Computed properties of Sb2S2Te (C2/m)

This crystal was built from Sb2S2Te (R-3m) by relaxing it anew from a structure of space group C2/m.

We optimised the atoms and lattice with plane-wave rev-vdW-DF2 in VASP, keeping the symmetry. We then ran the hybrid HSE06+D3(BJ) (VASP) and TM (VASP) on the result.

Computing times, on virtual CPUs of a shared Intel Xeon server
Method | k-points | One run
rev-vdW-DF2 (VASP) | 6×3×6 | 2.2 min on 1 CPU
TM (VASP) | 6×3×6 | 5.3 min on 1 CPU
DD-RSH-CAM (VASP) | 3×2×3 | 8.5 min on 1 CPU
HSE06+D3(BJ) (VASP) | 4×2×4 | 10 min on 4 CPUs
One run is the wall time to compute the 10-atom cell from scratch, at fixed geometry with those k-points, plus any analysis of its bands, orbitals and charges, which differs between methods. One run of DD-RSH-CAM (VASP) leaves out the run for its permittivity. Semilocal runs correct the energies, forces and stresses of HSE06+D3(BJ) (VASP) for a coarse k-mesh, and a single run's time leaves them out.

An atom moved by 1.1 Å as the cell relaxed, so its bonds may not be those that it was built with. The cell's proportions changed by 33% as it relaxed. The relaxed crystal lies within 0.1 Å of the higher symmetry P-3m1. In a test of crystals so near a higher symmetry, about one in twenty had stopped over 1 meV per atom short of its minimum. Spin-orbit coupling is left out of the properties listed below, though the crystal holds Sb and Te. The formation energy's elemental references include the S8 molecule. TM is Tao and Mo's meta-GGA, which comes from an expansion of the density matrix. TM typically makes a semiconductor's gap 1.0 eV too narrow. The HSE06+D3(BJ) k-mesh is coarse, which can put its gap about 0.05 eV off.

The crystal is monoclinic (C2/m). Its primitive cell in fractional coordinates:
a, b, c = 4.038, 7.001, 10.578 Å; α, β, γ = 109.35°, 101°, 90°
S 0.0718 0.9045 0.1436
S 0.9282 0.0955 0.8564
S 0.4279 0.5936 0.8558
S 0.5721 0.4064 0.1442
Sb 0.1423 0.3089 0.2846
Sb 0.8577 0.6911 0.7154
Sb 0.3589 0.193 0.7177
Sb 0.6411 0.807 0.2823
Te 0.2499 0.7501 0.4999
Te 0.7501 0.2499 0.5001

At 0 K, rev-vdW-DF2 finds it unstable, with imaginary vibration at the zone centre (down to 44i cm⁻¹). In rev-vdW-DF2 another structure, of space group R3m, lies 74 meV/atom lower.

Band gap (eV): rev-vdW-DF2 gives 0.79, HSE06+D3(BJ) gives 1.28, TM gives 0.89
Formation energy (eV/atom): rev-vdW-DF2 gives −0.211
Volume per atom (Å³): rev-vdW-DF2 gives 27.63
Harmonic-mean electron mass (m_e): rev-vdW-DF2 gives 0.170, HSE06+D3(BJ) gives 0.172

In rev-vdW-DF2 the gap is nearly direct; the valence edge is mainly S p; the conduction edge is mainly Sb p.